Relaxed structures: InGa2P3

One point defect at a time was put into InGa2P3: P vacancy (next to 4 Ga); H interstitial; O interstitial. The perfect cell has 24 atoms. Its lattice was held, and the atoms relaxed.

A neutral P vacancy (next to 4 Ga) in InGa2P3 (P3m1), 24-atom cell, spin-polarized, relaxed in r2SCAN (VASP):
{"group": "P3m1", "cell": {"a": 7.915, "c": 9.744}, "sites": [["Ga", "1a", 0, 0, 0.3836], ["Ga", "1b", "1/3", "2/3", 0.6647], ["Ga", "3d", 0.0033, 0.5016, 0.336], ["Ga", "3d", 0.3398, 0.1699, 0.652], ["In", "1c", "2/3", "1/3", 0.9944], ["In", "3d", 0.1645, 0.329, 0.0051], ["P", "1b", "1/3", "2/3", 0.9078], ["P", "1c", "2/3", "1/3", 0.2608], ["P", "3d", 0.0031, 0.5016, 0.5795], ["P", "3d", 0.1624, 0.3248, 0.2687], ["P", "3d", 0.3292, 0.1646, 0.8939]]}

A neutral P vacancy (next to 4 Ga) in InGa2P3 (P3m1), 24-atom cell, spin-polarized, relaxed in PBEsol (VASP):
{"group": "P3m1", "cell": {"a": 7.891, "c": 9.71}, "sites": [["Ga", "1a", 0, 0, 0.3849], ["Ga", "1b", "1/3", "2/3", 0.6649], ["Ga", "3d", 0.0032, 0.5016, 0.3356], ["Ga", "3d", 0.3373, 0.1686, 0.6508], ["In", "1c", "2/3", "1/3", 0.9943], ["In", "3d", 0.1641, 0.3282, 0.0056], ["P", "1b", "1/3", "2/3", 0.909], ["P", "1c", "2/3", "1/3", 0.2607], ["P", "3d", 0.003, 0.5015, 0.5796], ["P", "3d", 0.1618, 0.3236, 0.2693], ["P", "3d", 0.3292, 0.1646, 0.8934]]}

A neutral H interstitial in InGa2P3 (P3m1), 24-atom cell, relaxed in r2SCAN (VASP):
25
Lattice="-3.9576 -6.8548 0 7.9152 0 0 0 0 9.7437" pbc="T T T"
In 5.863 -3.461 0.086
In 1.773 -3.363 0.113
In 4.007 -0.011 0.079
In 3.543 -6.601 0.29
P 1.94 -3.421 2.629
P 5.904 -3.437 2.601
P 3.921 -0.003 2.614
P 3.918 -6.854 2.725
Ga 3.944 -2.295 3.328
Ga -1.998 -5.69 3.369
Ga 1.915 -5.697 3.397
Ga -0.046 -2.318 3.363
P -2.013 -5.718 5.724
P 1.926 -5.709 5.744
P -0.026 -2.299 5.716
P 3.981 -2.322 5.679
Ga 2.005 -1.18 6.286
Ga 3.91 -4.59 6.449
Ga 5.926 -1.134 6.431
Ga -0.048 -4.574 6.458
P 2.133 -1.189 8.643
P -0.097 -4.601 8.808
P 3.813 -4.447 8.816
P 5.954 -1.196 8.791
H 1.174 -0.148 8.806

A neutral H interstitial in InGa2P3 (P3m1), 24-atom cell, relaxed in PBEsol (VASP):
25
Lattice="-3.9454 -6.8336 0 7.8908 0 0 0 0 9.7099" pbc="T T T"
In 5.828 -3.474 0.089
In 1.732 -3.338 0.123
In 4.025 -0.029 0.079
In 3.548 -6.596 0.283
P 1.934 -3.415 2.626
P 5.884 -3.429 2.595
P 3.909 -0.009 2.604
P 7.854 -0.006 2.717
Ga 3.929 -2.289 3.316
Ga -1.99 -5.676 3.354
Ga 1.909 -5.688 3.376
Ga -0.046 -2.316 3.352
P -2.009 -5.703 5.707
P 1.917 -5.695 5.72
P -0.03 -2.297 5.699
P 3.963 -2.319 5.663
Ga 1.992 -1.178 6.271
Ga -0.048 -4.564 6.433
Ga 3.894 -4.58 6.426
Ga 5.904 -1.134 6.4
P 2.119 -1.164 8.625
P -0.107 -4.603 8.777
P 3.768 -4.424 8.786
P 5.958 -1.219 8.754
H 1.234 -0.026 8.767

A neutral O interstitial in InGa2P3 (P3m1), 24-atom cell, relaxed in r2SCAN (VASP):
25
Lattice="-3.9576 -6.8548 0 7.9152 0 0 0 0 9.7437" pbc="T T T"
In -0.108 -6.845 0.109
In -2.007 -3.512 0.077
In 1.98 -3.41 0.057
O -2.641 -6.532 2.313
P 7.723 -0.164 2.384
P 0.255 -6.827 2.632
P -1.963 -3.407 2.623
P 1.999 -3.359 2.6
Ga 2.139 -5.628 3.374
Ga -0.037 -2.296 3.366
Ga 3.978 -2.25 3.361
Ga -1.557 -5.567 3.456
P 2.005 -5.704 5.729
P -0.004 -2.287 5.725
P 3.933 -2.299 5.695
P -1.955 -5.716 5.752
Ga 5.899 -1.163 6.407
Ga 0.023 -4.566 6.504
Ga 3.967 -4.563 6.485
Ga 1.979 -1.154 6.484
P 5.684 -1.275 8.719
P 0.008 -4.577 8.844
P 3.919 -4.631 8.829
P 1.879 -1.125 8.83
In 7.644 -0.126 9.602

A neutral O interstitial in InGa2P3 (P3m1), 24-atom cell, relaxed in PBEsol (VASP):
25
Lattice="-3.9454 -6.8336 0 7.8908 0 0 0 0 9.7099" pbc="T T T"
In -0.122 -6.814 0.119
In -1.995 -3.504 0.079
In 1.98 -3.387 0.055
O -2.586 -6.577 2.303
P 7.707 -0.168 2.371
P 0.286 -6.805 2.623
P 5.918 -3.41 2.613
P 1.985 -3.335 2.587
Ga 3.959 -2.236 3.346
Ga -1.54 -5.562 3.441
Ga 2.158 -5.587 3.362
Ga -0.054 -2.297 3.356
P -1.951 -5.696 5.734
P 2 -5.681 5.711
P -0.002 -2.277 5.709
P 3.919 -2.287 5.676
Ga 5.883 -1.155 6.379
Ga 0.02 -4.551 6.477
Ga 3.955 -4.542 6.465
Ga 1.974 -1.146 6.467
P 5.633 -1.28 8.684
P 0.017 -4.558 8.813
P 3.909 -4.617 8.802
P 1.856 -1.107 8.805
In 7.587 -0.128 9.564
